Relaxed structures: Sc5Cu5O13

In Sc5Cu5O13, one Cu atom in 10 (site 5 of 5) was replaced by Zn or Ag. All runs used one cell of 46 atoms, in which the atoms and the lattice relaxed.

Sc5Cu5O13 (P1), spin-polarized, relaxed in r2SCAN:
46
Lattice="-4.8142 5.9026 -0.004 -2.8765 2.3976 7.8713 6.6667 5.8537 0.0081" pbc="T T T"
O -2.967 6.287 0.26
O 2.773 6.263 0.266
O 0.86 4.121 0.685
O 1.786 9.999 0.687
Sc -1.063 3.282 0.955
Sc -0.137 9.16 0.957
O -1.994 8.245 1.408
O 3.747 8.221 1.414
Cu -2.055 6.479 1.844
Cu 3.685 6.455 1.85
O -2.046 4.698 2.183
O 3.694 4.673 2.189
Sc 1.797 3.77 2.553
Sc 2.723 9.648 2.555
O -0.079 2.86 2.875
O 0.847 8.738 2.877
Cu -4.954 7.01 3.424
Cu 0.787 6.985 3.43
O 4.61 6.632 3.464
O -1.131 6.656 3.458
O 1.014 5.207 3.88
O 1.94 11.085 3.882
Sc -1.066 4.474 4.079
Sc -0.139 10.352 4.081
O -2.883 3.255 4.297
O -1.957 9.133 4.299
Cu 3.66 7.332 4.894
Cu -2.081 7.356 4.888
O -2.134 5.61 5.547
O -1.208 11.488 5.549
O -0.247 3.727 5.843
Sc -3.977 4.441 5.758
O 0.679 9.605 5.845
Sc -3.051 10.319 5.76
O -3.039 8.076 6.263
O 2.702 8.051 6.269
Cu -4.904 7.882 6.616
Cu 0.837 7.858 6.622
O -4.992 6.031 7.005
O 0.748 6.007 7.011
Sc -1.094 4.916 7.382
Sc -0.168 10.795 7.384
O -3.109 4.219 7.66
O -2.183 10.097 7.662
Cu -1.934 8.239 7.833
Cu -1.008 14.117 7.835

Sc5Cu5O13 (P1), spin-polarized, relaxed in PBEsol (doubtful):
46
Lattice="-4.8086 5.861 -0.0114 -2.8605 2.3811 7.8082 6.6631 5.8158 0.0196" pbc="T T T"
O -2.985 6.229 0.262
O 2.751 6.207 0.278
O 0.863 4.098 0.66
O 1.79 9.936 0.664
Sc -1.06 3.267 0.952
Sc -0.133 9.105 0.956
O -1.988 8.195 1.379
O 3.748 8.173 1.395
Cu -2.068 6.439 1.845
Cu 3.668 6.416 1.861
O 3.694 4.633 2.186
O -2.042 4.656 2.171
Sc 1.796 3.74 2.547
Sc 2.723 9.579 2.551
O -0.075 2.859 2.838
O 0.853 8.698 2.842
O -1.106 6.611 3.433
O 4.63 6.588 3.449
Cu 0.851 6.948 3.406
Cu -4.885 6.971 3.391
O 1.026 5.17 3.865
O 1.953 11.008 3.869
Sc -1.049 4.453 4.037
Sc -0.121 10.291 4.041
O -2.881 3.238 4.274
O -1.954 9.077 4.278
Cu -2.079 7.302 4.854
Cu 3.657 7.279 4.869
O -2.113 5.558 5.511
O -1.186 11.397 5.515
Sc -3.958 4.422 5.697
Sc -3.031 10.26 5.701
O -0.227 3.693 5.802
O 0.7 9.531 5.806
O -3.05 7.998 6.253
O 2.686 7.976 6.269
Cu -4.92 7.822 6.529
Cu 0.816 7.799 6.545
O -4.968 5.986 6.939
O 0.768 5.964 6.955
Sc -1.072 4.891 7.319
Sc -0.145 10.729 7.323
O -3.08 4.181 7.587
O -2.153 10.02 7.591
Cu -1.924 8.194 7.77
Cu -0.996 14.033 7.774

Zn substituting for Cu (site 5 of 5) in Sc5Cu5O13 (P1), 1 in 10, spin-polarized, relaxed in r2SCAN:
46
Lattice="-4.8251 5.929 0.0157 -2.8941 2.4255 7.8806 6.6678 5.8687 0.0097" pbc="T T T"
O -2.995 6.329 0.262
O 2.779 6.289 0.284
O 0.87 4.129 0.692
O 1.779 10.032 0.703
Sc -0.148 9.212 0.941
Sc -1.055 3.296 0.959
O 3.743 8.249 1.434
O -1.989 8.265 1.431
Cu -2.079 6.493 1.826
Cu 3.71 6.479 1.848
O -2.067 4.712 2.147
O 3.714 4.694 2.175
Sc 1.815 3.773 2.57
Sc 2.718 9.696 2.562
O -0.077 2.882 2.897
O 0.854 8.76 2.896
O -1.247 6.617 3.456
O 4.615 6.661 3.472
Zn 0.675 7.032 3.462
Cu -4.965 7.051 3.455
O -4.736 5.264 3.88
O 1.03 5.259 3.87
Sc -1.107 4.493 4.096
Sc -0.17 10.419 4.115
O -2.897 3.279 4.296
O -1.951 9.223 4.319
Cu -2.135 7.386 4.926
Cu 3.669 7.37 4.909
O -2.159 5.586 5.604
O -1.211 11.552 5.586
O -0.247 3.76 5.84
Sc -3.98 4.475 5.776
Sc -3.056 10.348 5.785
O 0.664 9.653 5.867
O 2.69 8.093 6.274
O -3.07 8.168 6.321
Cu -4.922 7.932 6.641
Cu 0.83 7.91 6.648
O -5.006 6.077 7.021
O 0.734 6.051 7.011
Sc -1.125 4.948 7.373
Sc -0.18 10.854 7.408
O -3.153 4.239 7.703
O -2.192 10.159 7.703
Cu -1.938 8.283 7.849
Cu -1.057 14.185 7.882

Zn substituting for Cu (site 5 of 5) in Sc5Cu5O13 (P1), 1 in 10, spin-polarized, relaxed in PBEsol (doubtful):
46
Lattice="-4.8034 5.8702 -0.0026 -2.8636 2.3915 7.8281 6.6654 5.8329 0.0203" pbc="T T T"
O -2.938 6.245 0.258
O 2.769 6.232 0.283
O 0.869 4.097 0.683
O 1.807 9.96 0.672
Sc -1.053 3.273 0.948
Sc -0.13 9.166 0.918
O -1.96 8.216 1.387
O 3.753 8.194 1.413
Cu -2.058 6.456 1.839
Cu 3.698 6.434 1.858
O 3.703 4.649 2.193
O -2.037 4.659 2.153
Sc 1.807 3.732 2.55
Sc 2.746 9.641 2.543
O -0.069 2.876 2.863
O 0.881 8.708 2.853
Cu -4.879 6.995 3.426
O -1.176 6.566 3.477
O 4.632 6.612 3.466
Zn 0.744 6.995 3.477
O 1.066 5.21 3.862
O 1.955 11.037 3.88
Sc -1.076 4.442 4.057
Sc -0.121 10.349 4.067
O -2.886 3.249 4.28
O -1.941 9.093 4.301
Cu -2.092 7.322 4.895
Cu 3.678 7.31 4.898
O -1.187 11.427 5.541
O -2.13 5.567 5.557
Sc -3.965 4.432 5.725
Sc -3.021 10.257 5.736
O -0.23 3.712 5.797
O 0.69 9.552 5.807
O -3.038 8.033 6.276
O 2.689 8.006 6.284
Cu -4.934 7.815 6.505
Cu 0.812 7.826 6.554
O -4.976 5.976 6.951
O 0.76 5.986 6.952
Sc -1.076 4.904 7.33
Sc -0.141 10.744 7.353
O -3.075 4.191 7.615
O -2.162 10.058 7.638
Cu -7.624 8.237 7.771
Cu -1.933 8.218 7.828

Ag substituting for Cu (site 5 of 5) in Sc5Cu5O13 (P1), 1 in 10, spin-polarized, relaxed in r2SCAN:
46
Lattice="-4.8023 5.9211 -0.0164 -2.8785 2.3812 7.8684 6.6871 5.9022 -0.0132" pbc="T T T"
O 2.797 6.312 0.226
O -2.942 6.316 0.264
O 1.826 10.074 0.607
O 0.869 4.144 0.689
Sc -1.058 3.283 0.941
Sc -0.113 9.245 0.923
O -1.956 8.256 1.394
O 3.764 8.278 1.38
Cu -2.053 6.498 1.843
Cu 3.667 6.506 1.831
O -2.041 4.72 2.154
O 3.639 4.719 2.177
Sc 2.745 9.737 2.51
Sc 1.792 3.745 2.56
O -0.107 2.838 2.841
O 0.857 8.978 2.794
O 4.618 6.665 3.434
Cu -4.963 7.027 3.41
Ag 1.108 7.051 3.443
O -1.186 6.634 3.454
O 0.996 5.056 3.928
O -4.701 5.273 3.892
Sc -0.115 10.411 4.037
Sc -1.06 4.48 4.073
O -2.891 3.255 4.281
O -1.919 9.111 4.289
Cu -2.089 7.35 4.869
Cu 3.659 7.366 4.859
O -2.133 5.622 5.55
O -1.208 11.526 5.511
Sc -3.975 4.441 5.743
Sc -3.036 10.305 5.744
O 0.706 9.647 5.806
O -0.262 3.706 5.863
O 2.726 8.093 6.246
O -3.016 8.08 6.252
Cu -4.888 7.881 6.614
Cu 0.855 7.887 6.582
O -4.986 6.032 6.991
O 0.743 6.031 6.989
Sc -0.154 10.835 7.342
Sc -1.081 4.93 7.377
O -3.09 4.214 7.643
O -2.165 10.125 7.662
Cu -7.652 8.276 7.796
Cu -1.911 8.257 7.837

Ag substituting for Cu (site 5 of 5) in Sc5Cu5O13 (P1), 1 in 10, spin-polarized, relaxed in PBEsol (doubtful):
46
Lattice="-4.8013 5.8845 -0.0246 -2.8593 2.3704 7.8078 6.6783 5.8598 0.0048" pbc="T T T"
O 2.771 6.257 0.244
O -2.981 6.255 0.267
O 1.825 10.018 0.588
O 0.871 4.12 0.666
Sc -1.055 3.272 0.943
Sc -0.123 9.204 0.909
O -1.946 8.218 1.355
O 3.753 8.23 1.373
Cu -2.059 6.461 1.837
Cu 3.649 6.468 1.848
O -2.025 4.673 2.148
O 3.646 4.681 2.178
Sc 2.748 9.678 2.509
Sc 1.799 3.704 2.556
O -0.092 2.838 2.809
O 0.859 8.919 2.762
O -1.154 6.59 3.438
O 4.634 6.627 3.428
Cu -4.891 6.992 3.376
Ag 1.103 7.013 3.423
O 1.01 5.037 3.908
O -4.689 5.235 3.864
Sc -1.047 4.45 4.037
Sc -0.108 10.362 4.005
O -2.894 3.241 4.261
O -1.911 9.073 4.274
Cu 3.65 7.314 4.847
Cu -2.071 7.305 4.855
O -2.106 5.565 5.52
O -1.188 11.445 5.487
Sc -3.958 4.43 5.686
Sc -3.016 10.244 5.694
O -0.235 3.672 5.826
O 0.718 9.576 5.771
O -3.033 8.012 6.252
O 2.695 8.016 6.259
Cu -4.909 7.828 6.537
Cu 0.82 7.832 6.501
O -4.96 5.989 6.931
O 0.763 5.991 6.926
Sc -1.059 4.906 7.316
Sc -0.132 10.772 7.291
O -3.065 4.179 7.571
O -2.138 10.057 7.599
Cu -2.839 2.359 7.743
Cu -1.907 8.22 7.78
